Relaxed structures: Te

Biaxial strain was applied to pure Te in the (0001) plane. Positive strain is tensile. The atoms and the rest of the lattice relaxed, so that the only stress is the imposed one.

Te (P3121), -2% biaxial strain in the (0001) plane, relaxed in PBE+D3(BJ) (Quantum ESPRESSO) (doubtful):
{"group": "P3_121", "cell": {"a": 4.216, "c": 6.043}, "sites": [["Te", "3a", 0, 0.2937, "2/3"]]}

Te (P3121), -1% biaxial strain in the (0001) plane, relaxed in PBE+D3(BJ) (Quantum ESPRESSO) (doubtful):
{"group": "P3_121", "cell": {"a": 4.259, "c": 5.997}, "sites": [["Te", "3a", 0, 0.292, "2/3"]]}

Te (P3121), +1% biaxial strain in the (0001) plane, relaxed in PBE+D3(BJ) (Quantum ESPRESSO) (doubtful):
{"group": "P3_121", "cell": {"a": 4.345, "c": 5.905}, "sites": [["Te", "3a", 0, 0.2885, "2/3"]]}

Te (P3121), +2% biaxial strain in the (0001) plane, relaxed in PBE+D3(BJ) (Quantum ESPRESSO) (doubtful):
{"group": "P3_121", "cell": {"a": 4.388, "c": 5.859}, "sites": [["Te", "3a", 0, 0.2866, "2/3"]]}

Te (P3121), +2% biaxial strain in the (0001) plane, other dimensions held, relaxed in PBE+D3(BJ) (Quantum ESPRESSO) (doubtful):
{"group": "P3_121", "cell": {"a": 4.388, "c": 5.952}, "sites": [["Te", "3a", 0, 0.2832, "2/3"]]}
